Computed properties of CoIn2 (I4/mcm)

This crystal was built from RhIn2 (I4/mcm; itself a constructed crystal) by replacing Rh by Co.

PBEsol: plane-wave DFT, gave the structure
SevenNet-0: machine-learned potential, relaxed for itself

Computing times, on virtual CPUs of a shared AMD EPYC server
Method | k-points | One run
PBEsol | 8×8×8 | 22 s on 1 CPU
HSE06 | 7×7×7 | 40 s on 6 CPUs
SevenNet-0 | n/a | under 1 s on 1 CPU
PBEsol+DMFT (w2dynamics) | 10×10×10 | not given
One run is the wall time to compute the 6-atom cell from scratch, at fixed geometry with those k-points, plus any analysis of its bands, orbitals and charges, which differs between methods. DMFT's k-points and times are for primitive cells, which can have fewer atoms, and one run covers its bands and all the iterations of its loop.

The properties listed below are for a state with no moment on Co. The plasma energy is the unscreened one, from the bands' slopes on the Fermi surface, which was sampled on a fine grid of its own, and not on the k-mesh. It is not the plasmon's energy, which is shifted by transitions between bands. Among metals that have been measured, Drude fits to optical data mostly come within 10% of such values for simple and noble metals. They are up to about 40% lower for transition metals and their compounds, and lower still for strongly correlated ones. The mean over directions is a root mean square. The resistivity is only the part that phonons cause in a perfect, ordered crystal, by the Boltzmann equation with harmonic phonons and no thermal expansion. In tests, half of 74 compounds measured 1.1 to 2 times r2SCAN's value, or 1.2 to 2.1 times PBEsol's, in part from their defects. A quarter measured more, carbides often several times as much, and a few about a third less than was computed. The mean over directions is the inverse of the mean conductivity, and is near a polycrystal's value.

Tetragonal, I4/mcm (No. 140), with a = 6.230 Å, c = 5.645 Å
Co 4a (0, 0, 1/4)
In 8h (0.297, 0.203, 0)

Method | Formation energy (eV/atom) | Volume per atom (Å³) | Resistivity from phonons at 300 K (mean over directions), in μΩ cm | Drude plasma energy (mean over directions), in eV
PBEsol | −0.013 | 18.26 | 11.1 | 5.36
SevenNet-0 | −0.013 | 19.12 | n/a | n/a

It has no band gap in PBEsol, and the states at the Fermi level are mainly Co d. Dynamical mean-field theory (PBEsol+DMFT in w2dynamics; U = 7.3 eV and J = 0.88 eV on Co d) describes the paramagnet at 600 K. Such results depend on U and J. The paramagnet is a Fermi liquid. It has a mass enhancement of 1.4 and no large unscreened d moment.

A sample of this composition has been made, with a cell that fits C2/c (Gulay et al., 2022).

At 0 K, PBEsol finds no imaginary vibration in a supercell of 48 atoms. The hybrid HSE06 in a DFT program relaxes the crystal into a higher symmetry, or very nearly so.